Computed properties of Hf2VC3 (P-3m1)

Hf2VC3 was derived from Hf2ZrC3 (P-3m1; itself made from HfC by substitution) by replacing Zr by V.

Method
PBEsol: plane-wave DFT (VASP), gave the structure
SevenNet-l3i5: machine-learned potential, relaxed for itself

Computing times, on virtual CPUs of a shared server
Method | k-points | One run
PBEsol (VASP) | 13×13×5 | 2.5 min on 1 CPU
SevenNet-l3i5 | n/a | under 1 s on 1 CPU
One run is the wall time to compute the 6-atom cell from scratch, at fixed geometry with those k-points, plus any analysis of its bands, orbitals and charges, which differs between methods.

The density of states is a broadened average over interpolated bands, and can be 20% or more from the value at the Fermi level itself. The formation energy's elemental references include diamond-cubic C.

Structure
The crystal is trigonal, P-3m1 (No. 164), with a = 3.154 Å, c = 7.679 Å. Its sites are C 2d (1/3, 2/3, 0.148), 1b (0, 0, 1/2); V 1a (0, 0, 0); Hf 2d (2/3, 1/3, 0.324).

Properties
Property | PBEsol | SevenNet-l3i5
Formation energy (eV/atom) | −0.789 | −0.771
Volume per atom (Å³) | 11.02 | 11.38
Bulk modulus (GPa) | n/a | 254
Density of states at E_F (states/eV per atom) | 0.38 | n/a

It has no band gap in PBEsol, and the states at the Fermi level are mainly V d.

Stability
At 0 K, SevenNet-l3i5 finds it unstable, with imaginary vibration in a supercell of 24 atoms (down to 84i cm⁻¹).